Ni2MnTaO6 (R3)

This crystal was derived from Ni2FeTaO6 (R3) by replacing Fe by Co, then replacing Co by Mn.

Method
Our DFT code relaxed the cell in r2SCAN, with our DFT code's soft PAW datasets, plane waves to 500 eV, Gaussian smearing of 0.1 eV. A copy was also relaxed with PBEsol (our DFT code).

Computing times, on virtual CPUs of a shared AMD EPYC server
Method | k-points | One run
r2SCAN (our DFT code) | 8×8×8 | 3.6 min on 1 CPU
r2SCAN (VASP) | 8×8×8 | not given
PBEsol (our DFT code) | 8×8×8 | 2.5 min on 1 CPU
OFR2 (VASP) | 8×8×8 | not given
r2SCAN+rVV10 (our DFT code) | 8×8×8 | 96 s on 1 CPU
HSE06 (VASP) | 5×5×5 | not given
PBEsol+DMFT (w2dynamics) | 8×8×8 | not given
One run is the wall time to compute the 10-atom cell from scratch, at fixed geometry with those k-points, plus any analysis of its bands, orbitals and charges, which differs between methods. DMFT's k-points and times are for primitive cells, which can have fewer atoms, and one run covers its bands and all the iterations of its loop.

A machine-learned potential finds that this structure, once disturbed, distorts and gains at least 11 meV per atom. The formation energy's elemental references include antiferromagnetic fcc Mn. The density of states is a broadened average over interpolated bands, and can be 20% or more from the value at the Fermi level itself. Bulk Ni2MnTaO6 was computed with one antiparallel order, which can lower its symmetry. At its relaxed geometry under PBEsol, the parallel order ends about 100 meV per magnetic atom higher, and no other order was tried.

Properties
Method | Formation energy (eV/atom) | Spin moment per atom (μB) | Volume per atom (Å³) | Density of states at E_F (states/eV per atom)
r2SCAN | −2.033 | 0.40 | 10.30 | 0.34
PBEsol | −1.663 | 0.40 | 10.03 | 0.35

It has no band gap in r2SCAN, and the states at the Fermi level are mainly Mn d and O p. The hybrid HSE06 in our DFT code has no result, as its electronic state failed the program's own checks. The hybrid HSE12 in our DFT code has no result, as its electronic state failed the program's own checks. Dynamical mean-field theory (PBEsol+DMFT in w2dynamics; U = 6.8 eV and J = 0.76 eV on Mn d; U = 8.9 eV and J = 0.93 eV on Ni d; a static U of 8 eV on O p) describes the paramagnet at 600 K. Such results depend on U and J, and a gap is typically 0.6 eV off. The paramagnet is an insulator, whose states are 61% Mn and Ni d just below the gap and 71% just above. It has a gap of about 1.2 eV and unscreened d moments of up to 3.9 μB.

Stability
At 0 K, the machine-learned potential SevenNet-l3i5 finds it unstable against strain.

Structure
The crystal is trigonal (R3). Its primitive cell in JSON:
{"lattice_angstrom": [[2.5295, 1.4604, 4.6492], [-2.5295, 1.4604, 4.6492], [0.0, -2.9208, 4.6492]], "species": ["O", "O", "O", "O", "O", "O", "Mn", "Ni", "Ni", "Ta"], "fractional": [[0.0799, 0.4128, 0.7009], [0.4128, 0.7009, 0.0799], [0.7009, 0.0799, 0.4128], [0.9096, 0.5854, 0.1964], [0.5854, 0.1964, 0.9096], [0.1964, 0.9096, 0.5854], [0.2981, 0.2981, 0.2981], [0.9974, 0.9974, 0.9974], [0.4994, 0.4994, 0.4994], [0.7985, 0.7985, 0.7985]]}